Crystal record: Ta2ZrAsP2 (Amm2)

This crystal was built from Ta2NbAsP2 (Amm2; itself made from TaP by substitution) by replacing Nb by Zr.

Method
The geometry is from r2SCAN (our DFT code, 500 eV cutoff) under symmetry constraints. Values from PBEsol (our DFT code) follow a separate relaxation.

Computing times, on virtual CPUs of a shared AMD EPYC server
Method | k-points | One run
r2SCAN (our DFT code) | 11×8×8 | 92 s on 1 CPU
PBEsol (our DFT code) | 11×8×8 | 46 s on 1 CPU
mBEEF (VASP) | 11×8×8 | not given
r2SCAN+SOC (our DFT code) | 11×8×8 | 75 s on 2 CPUs
HSE06 (our DFT code) | 9×7×7 | 71 s on 6 CPUs
One run is the wall time to compute the 6-atom cell from scratch, at fixed geometry with those k-points, plus any analysis of its bands, orbitals and charges, which differs between methods.

The formation energy's elemental references include orthorhombic P. The plasma energy is the unscreened one, from the bands' slopes on the Fermi surface, which was sampled on a fine grid of its own, and not on the k-mesh. It is not the plasmon's energy, which is shifted by transitions between bands. Among metals that have been measured, Drude fits to optical data mostly come within 10% of such values for simple and noble metals. They are up to about 40% lower for transition metals and their compounds, and lower still for strongly correlated ones. The mean over directions is a root mean square. Spin-orbit coupling can matter with Ta: in tests on metals with 5d elements, it lowered the plasma energy by 5% typically and 17% at most. The resistivity is only the part that phonons cause in a perfect, ordered crystal, by the Boltzmann equation with harmonic phonons and no thermal expansion. In tests, half of 74 compounds measured 1.1 to 2 times r2SCAN's value, or 1.2 to 2.1 times PBEsol's, in part from their defects. A quarter measured more, carbides often several times as much, and a few about a third less than was computed. Spin-orbit coupling is left out, and can matter with Ta: in tests with Ta, W, Re, Ir and Pt, leaving it out put the resistivity 4 to 36% low. The mean over directions is the inverse of the mean conductivity, and is near a polycrystal's value.

Properties
Property | Method and value
Formation energy (eV/atom) | r2SCAN gives −0.967, PBEsol gives −0.947
Volume per atom (Å³) | r2SCAN gives 17.32, PBEsol gives 16.90
Resistivity from phonons at 300 K (mean over directions), in μΩ cm | r2SCAN gives 66.0, PBEsol gives 65.0
Drude plasma energy (mean over directions), in eV | r2SCAN gives 3.04, PBEsol gives 3.03

It has no band gap in r2SCAN, and the states at the Fermi level are mainly Ta d and Zr d. It has none in HSE06 either.

Stability
At 0 K, r2SCAN finds no imaginary vibration in a supercell of 96 atoms.

Structure
data_Ta2ZrAsP2
_symmetry_space_group_name_H-M 'Amm2'
_symmetry_Int_Tables_number 38
_cell_length_a 3.39
_cell_length_b 10.366
_cell_length_c 5.916
_cell_angle_alpha 90
_cell_angle_beta 90
_cell_angle_gamma 90
loop_
_atom_site_label
_atom_site_fract_x
_atom_site_fract_y
_atom_site_fract_z
P1 0.5 0.1725 0.4942
As1 0.5 0 0.0132
Zr1 0 0 0.658
Ta1 0 0.1728 0.1702